Relaxed structures: Ta3Si2

One point defect at a time was put into Ta3Si2: Ta-on-Si antisite; O interstitial; H interstitial. The perfect cell has 30 atoms. Its lattice was held, and the atoms relaxed.

A neutral Ta-on-Si antisite in Ta3Si2 (P4/mbm), 30-atom cell, relaxed in r2SCAN:
{"group": "Amm2", "cell": {"a": 10.501, "b": 9.446, "c": 9.446}, "sites": [["Si", "2a", 0, 0, 0.1281], ["Si", "4c", 0.3297, 0, 0.8739], ["Si", "4c", 0.333, 0, 0.1278], ["Si", "4d", 0, 0.1282, 0.5028], ["Si", "8f", 0.3377, 0.1273, 0.4974], ["Ta", "2a", 0, 0, 0.8571], ["Ta", "2b", 0.5, 0, 0.3265], ["Ta", "2b", 0.5, 0, 0.6724], ["Ta", "4c", 0.1685, 0, 0.3291], ["Ta", "4c", 0.1779, 0, 0.6609], ["Ta", "4d", 0, 0.2449, 0.2525], ["Ta", "4e", 0.5, 0.1679, 0.9994], ["Ta", "8f", 0.17, 0.1742, 0.0098], ["Ta", "8f", 0.3354, 0.2493, 0.7487]]}

A neutral Ta-on-Si antisite in Ta3Si2 (P4/mbm), 30-atom cell, relaxed in PBEsol:
{"group": "Amm2", "cell": {"a": 10.423, "b": 9.43, "c": 9.43}, "sites": [["Si", "2a", 0, 0, 0.1285], ["Si", "4c", 0.3289, 0, 0.8731], ["Si", "4c", 0.3332, 0, 0.1283], ["Si", "4d", 0, 0.1287, 0.5022], ["Si", "8f", 0.3377, 0.1279, 0.4974], ["Ta", "2a", 0, 0, 0.8584], ["Ta", "2b", 0.5, 0, 0.3268], ["Ta", "2b", 0.5, 0, 0.672], ["Ta", "4c", 0.1684, 0, 0.3292], ["Ta", "4c", 0.177, 0, 0.6602], ["Ta", "4d", 0, 0.2454, 0.2524], ["Ta", "4e", 0.5, 0.1673, 0.999], ["Ta", "8f", 0.1698, 0.1738, 0.0103], ["Ta", "8f", 0.3354, 0.2492, 0.7488]]}

A neutral O interstitial in Ta3Si2 (P4/mbm), 30-atom cell, relaxed in r2SCAN:
31
Lattice="6.6794 0 0 0 6.6794 0 0 0 10.5011" pbc="T T T"
Si 2.471 5.804 0.003
Ta 2.139 1.088 1.75
Ta 5.625 2.172 1.75
O 4.091 3.585 1.75
Ta 1.042 4.475 1.75
Ta 4.507 5.615 1.75
Ta 6.676 0.028 3.508
Si 4.178 0.863 3.502
Si 0.894 2.491 3.516
Si 2.471 5.804 3.497
Ta 3.335 3.335 3.611
Si 5.898 4.216 3.588
Ta 2.191 1.108 5.269
Ta 5.542 2.192 5.265
Ta 1.138 4.488 5.288
Ta 4.473 5.552 5.261
Ta 6.677 0.004 7.001
Si 4.195 0.851 7.001
Si 0.861 2.485 7.001
Ta 3.354 3.333 7.001
Si 5.822 4.198 7.001
Si 2.493 5.822 7.001
Ta 2.191 1.108 8.733
Ta 5.542 2.192 8.737
Ta 1.138 4.488 8.713
Ta 4.473 5.552 8.74
Ta 3.335 3.335 10.391
Si 5.898 4.216 10.414
Ta 6.676 0.028 10.494
Si 4.178 0.863 10.499
Si 0.894 2.491 10.485

A neutral O interstitial in Ta3Si2 (P4/mbm), 30-atom cell, relaxed in PBEsol:
31
Lattice="6.6678 0 0 0 6.6678 0 0 0 10.4233" pbc="T T T"
Si 2.464 5.793 0.004
Ta 2.142 1.087 1.737
Ta 5.62 2.162 1.737
O 4.102 3.583 1.737
Ta 1.041 4.464 1.737
Ta 4.498 5.608 1.737
Ta 6.665 0.027 3.486
Si 4.174 0.866 3.479
Si 0.893 2.484 3.493
Si 2.464 5.793 3.47
Ta 3.329 3.331 3.587
Si 5.878 4.21 3.557
Ta 2.191 1.101 5.23
Ta 5.536 2.189 5.226
Ta 1.13 4.479 5.248
Ta 4.459 5.548 5.223
Ta 6.665 0.003 6.949
Si 4.19 0.854 6.949
Si 0.864 2.477 6.949
Ta 3.347 3.328 6.949
Si 5.807 4.193 6.949
Si 2.485 5.808 6.949
Ta 1.13 4.479 8.65
Ta 2.191 1.101 8.668
Ta 5.536 2.189 8.672
Ta 4.459 5.548 8.675
Ta 3.329 3.331 10.311
Si 5.878 4.21 10.341
Ta 6.665 0.027 10.412
Si 4.174 0.866 10.419
Si 0.893 2.484 10.405

A neutral H interstitial in Ta3Si2 (P4/mbm), 30-atom cell, relaxed in r2SCAN:
31
Lattice="6.6794 0 0 0 6.6794 0 0 0 10.5011" pbc="T T T"
Ta 0.003 0.008 0
Ta 2.183 1.112 1.75
Ta 5.57 2.191 1.75
H 4.036 3.578 1.75
Ta 1.099 4.482 1.75
Ta 4.493 5.557 1.75
Ta 0.003 0.008 3.501
Si 4.197 0.863 3.502
Si 0.87 2.485 3.505
Ta 3.343 3.34 3.539
Si 5.843 4.205 3.53
Si 2.486 5.817 3.502
Ta 2.206 1.127 5.257
Ta 5.554 2.202 5.257
Ta 1.141 4.476 5.26
Ta 4.483 5.553 5.256
Ta 0.004 0.002 7.001
Si 4.199 0.86 7.001
Si 0.863 2.483 7.001
Ta 3.345 3.342 7.001
Si 5.827 4.197 7.001
Si 2.49 5.824 7.001
Ta 2.206 1.127 8.744
Ta 5.554 2.202 8.745
Ta 1.141 4.476 8.741
Ta 4.483 5.553 8.746
Si 4.197 0.863 10.5
Si 0.87 2.485 10.497
Ta 3.343 3.34 10.462
Si 5.843 4.205 10.472
Si 2.486 5.817 10.5

A neutral H interstitial in Ta3Si2 (P4/mbm), 30-atom cell, relaxed in PBEsol:
31
Lattice="6.6678 0 0 0 6.6678 0 0 0 10.4233" pbc="T T T"
Si 2.478 5.804 -0.001
Ta 2.186 1.107 1.737
Ta 5.568 2.187 1.737
H 4.04 3.575 1.737
Ta 1.095 4.471 1.737
Ta 4.482 5.555 1.737
Ta 0.003 0.007 3.476
Si 4.193 0.865 3.476
Si 0.871 2.478 3.479
Ta 3.336 3.334 3.519
Si 5.827 4.2 3.502
Si 2.478 5.804 3.475
Ta 2.205 1.12 5.218
Ta 5.548 2.202 5.218
Ta 1.133 4.465 5.221
Ta 4.47 5.549 5.217
Ta 0.003 0.001 6.949
Si 4.195 0.863 6.949
Si 0.865 2.475 6.949
Ta 3.338 3.336 6.949
Si 5.812 4.193 6.949
Si 2.482 5.81 6.949
Ta 2.205 1.12 8.679
Ta 5.548 2.202 8.68
Ta 1.133 4.465 8.676
Ta 4.47 5.549 8.681
Ta 0.003 0.007 10.422
Si 4.193 0.865 10.421
Si 0.871 2.478 10.418
Ta 3.336 3.334 10.379
Si 5.827 4.2 10.395
